Ca2VO3F (P4/nmm)

The starting structure is that of Sr2FeO3F (P4/nmm), with Fe replaced by V, and Sr replaced by Ca.

VASP relaxed the atoms and the lattice in PBE+U, with PBE PAW potentials (O, F, Ca_pv, V_pv), a 520 eV cutoff, Gaussian smearing of 0.05 eV, U = 3.25 eV on V d and 4×4×2 k-points along the computed cell's own vectors. r2SCAN was run once at that geometry, with no U, from the same starting spins. The spins are collinear and spin–orbit coupling is left out, so no moment has an orbital part. An atom's moment is the part within a sphere round it, so the atoms' moments needn't add up to the cell's. In a test, such moments on V to Ni lay typically 0.2 to 0.4 μB from measured ordered moments. In a test, a search of spin orders like the one below ended with antiparallel spins for three in four known antiferromagnets, and with parallel ones for seven in eight ferromagnets.

Computing times, on virtual CPUs of a shared server
Method | k-points | Work | Runs | Total CPU time
PBE+U (VASP) | 4×4×2 | 1 cell of 28 atoms, relaxed | 11 | 9.1 h
r2SCAN (VASP) | 4×4×2 | 1 cell of 28 atoms, fixed geometry | 1 | 4.5 h
A total includes any relaxation, mostly from another method's geometry, and further runs for band edges, spin states, other properties or references, whose cells and meshes can differ.

A machine-learned potential finds that the relaxed structure, once disturbed, distorts and gains about 7 meV per atom or more. The PBE+U formation energy is against the pure elements, each relaxed by the same method but with no U on V. It includes the fitted corrections of Wang et al. (2021) that the Materials Project uses: −0.687 eV for each O, −0.462 eV for each F and −1.700 eV for each V. In a test on known compounds, such values lay typically 0.05 eV per atom from measured enthalpies, and over 0.18 in one case of ten. It doesn't show whether the crystal is stable against other compounds.

The crystal is tetragonal (P4/nmm). Its 28-atom cell in extended XYZ format, in Å:
28
Lattice="-3.8977 -3.8977 0 -3.8977 3.8977 0 0 0 -12.2217" pbc="T T T"
O 0 0 -9.001
O 0 0 -3.221
O -1.949 -1.949 -9.001
O -1.949 -1.949 -3.221
O -5.847 0 -11.236
O -3.898 -1.949 -0.986
O -3.898 0 -9.001
O -3.898 0 -3.221
O -1.949 1.949 -9.001
O -1.949 1.949 -3.221
O -1.949 0 -11.236
O -3.898 1.949 -0.986
F -5.847 0 -6.874
F -3.898 -1.949 -5.348
F -1.949 0 -6.874
F -3.898 1.949 -5.348
Ca -3.898 -1.949 -11.028
Ca -5.847 0 -1.194
Ca -3.898 -1.949 -7.627
Ca -5.847 0 -4.595
Ca -3.898 1.949 -11.028
Ca -1.949 0 -1.194
Ca -3.898 1.949 -7.627
Ca -1.949 0 -4.595
V -5.847 0 -9.221
V -3.898 -1.949 -3.001
V -1.949 0 -9.221
V -3.898 1.949 -3.001

Spin moments in μB, in the same order of atoms:
PBE+U: 0.00 0.00 0.00 0.00 0.02 0.02 0.00 0.00 0.00 0.00 −0.02 −0.02 0.00 0.00 0.00 0.00 0.00 0.00 0.00 0.00 0.00 0.00 0.00 0.00 1.81 1.81 −1.81 −1.81
r2SCAN: 0.00 0.00 0.00 0.00 0.02 0.02 0.00 0.00 0.00 0.00 −0.02 −0.02 0.00 0.00 0.00 0.00 0.01 0.01 0.00 0.00 −0.01 −0.01 0.00 0.00 1.70 1.70 −1.70 −1.70

Net spin moment of the 28-atom cell: PBE+U gives 0.00 μB, r2SCAN gives 0.00 μB
Formation energy: PBE+U gives −3.165 eV/atom
Volume: PBE+U gives 13.26 Å³ per atom

In PBE+U the state given has antiparallel spins that cancel, and a gap at the computed k-points. Its spins started with sizes of 3 μB on V. The cell was doubled to hold this order. The crystal was first relaxed from a start with parallel spins, and two other patterns of signs were then tried at that geometry. The lower lay 2 meV per atom of V below the first state, so it was relaxed in its turn and is the one given. The first had parallel spins, with a net moment of 8.00 μB for this cell. So small a difference leaves the true order open. The relaxation kept the symmetry of the atoms and their starting spins. Any distortions of under 0.02 Å were then averaged out.